Relaxed structures: SnGeSi2O8

In SnGeSi2O8, one Si atom in 4 (site 1 of 2) was replaced by Ga or In. All runs used one cell of 24 atoms, in which the atoms and the lattice relaxed.

Ga substituting for Si (site 1 of 2) in SnGeSi2O8 (Cmm2), 1 in 4, relaxed in PBE (VASP):
24
Lattice="0 -6.3029 0 -6.3997 0 0 3.1999 -3.1515 -5.8784" pbc="T T T"
O -2.074 -3.151 -4.504
O 2.074 -3.151 -4.504
Sn -3.2 -6.303 -4.41
Sn 0 -3.151 -4.44
O -1.184 -6.303 -4.325
O 1.184 -6.303 -4.325
Ge 0 -6.303 -2.858
Ge -3.2 -3.151 -2.897
O 0 -4.376 -2.792
O 0 -1.927 -2.792
O -3.2 -7.522 -2.744
O -3.2 -5.084 -2.744
O -4.551 -3.151 -1.536
O -1.848 -3.151 -1.536
Si 0 -3.151 -1.489
O -5.162 -6.303 -1.377
Si -3.2 -6.303 -1.437
O -1.238 -6.303 -1.377
O -3.2 -5.091 -0.189
O 0 -4.413 -0.173
O 0 -1.89 -0.173
O -3.2 -1.212 -0.189
Si 0 -6.303 -0.058
Ga -3.2 -3.151 -0.037

In substituting for Si (site 1 of 2) in SnGeSi2O8 (Cmm2), 1 in 4, spin-polarized, relaxed in PBE (VASP):
24
Lattice="0 -6.4307 0 -6.467 0 0 3.2335 -3.2153 -5.9355" pbc="T T T"
O -2.101 -3.215 -4.569
O 2.101 -3.215 -4.569
Sn 0 -3.215 -4.474
Sn -3.233 -6.431 -4.434
O -1.229 -6.431 -4.238
O 1.229 -6.431 -4.238
Ge -3.233 -3.215 -2.981
O -3.233 -7.669 -2.756
Ge 0 -6.431 -2.831
O -3.233 -5.193 -2.756
O 0 -4.465 -2.831
O 0 -1.965 -2.831
O -4.64 -3.215 -1.674
O -1.827 -3.215 -1.674
Si -3.233 -6.431 -1.458
Si 0 -3.215 -1.534
O -5.239 -6.431 -1.368
O -1.228 -6.431 -1.368
O -3.233 -5.261 -0.194
O 0 -4.469 -0.175
O 0 -1.961 -0.175
O -3.233 -1.17 -0.194
Si 0 -6.431 -0.059
In -3.233 -3.215 -0.036
